Relaxed structures: GaAlN2

In GaAlN2, one N atom in 12 (site 6 of 6) was replaced by C, O or Se. All runs used one cell of 24 atoms, in which the atoms and the lattice relaxed.

C substituting for N (site 6 of 6) in GaAlN2 (Pm), 1 in 12, relaxed in PBEsol (VASP):
24
Lattice="0 -5.8523 0 5.0734 -2.9261 -0.0033 -0.0046 -2.9261 7.2405" pbc="T T T"
Al 2.539 -7.315 -0.002
N 3.382 -5.848 1.138
N 3.382 -2.93 1.138
N 0.842 -1.463 1.129
C 0.848 -4.389 1.207
Ga 4.238 -7.315 2.398
Ga 1.687 -5.84 2.416
Ga 4.224 -4.389 2.389
Ga 1.687 -2.939 2.416
N 2.562 -7.315 3.629
N 5.034 -8.8 3.674
N 5.034 -5.83 3.674
N 2.584 -4.389 3.691
Al 3.381 -8.79 4.846
Ga 0.836 -7.315 4.846
Al 3.381 -5.841 4.846
Ga 0.848 -4.389 4.833
N 4.195 -7.315 6.041
N 4.186 -10.242 6.067
N 1.717 -8.784 6.056
N 1.717 -5.847 6.056
Al 5.064 -8.778 7.193
Al 2.537 -7.315 7.205
Al 5.064 -5.853 7.193

O substituting for N (site 6 of 6) in GaAlN2 (Pm), 1 in 12, relaxed in PBEsol (VASP):
24
Lattice="0 -5.8841 0 5.0968 -2.942 0.011 0.0156 -2.942 7.2439" pbc="T T T"
Al 2.538 -1.471 0.011
O 0.825 -4.413 0.982
N 3.385 -5.885 1.144
N 3.385 -2.941 1.144
N 0.849 -1.471 1.137
Ga 4.261 -4.413 2.4
Ga 4.215 -7.355 2.458
Ga 1.741 -5.934 2.484
Ga 1.741 -2.892 2.484
N 5.093 -8.816 3.631
N 5.093 -5.894 3.631
N 2.596 -7.355 3.708
N 2.589 -4.413 3.665
Ga 0.87 -4.413 4.844
Al 3.408 -8.835 4.877
Ga 0.852 -7.355 4.879
Al 3.408 -5.875 4.877
N 4.225 -10.297 6.066
N 1.738 -8.825 6.094
N 4.232 -7.355 6.066
N 1.738 -5.886 6.094
Al 5.098 -8.8 7.213
Al 2.58 -7.355 7.223
Al 5.098 -5.911 7.213
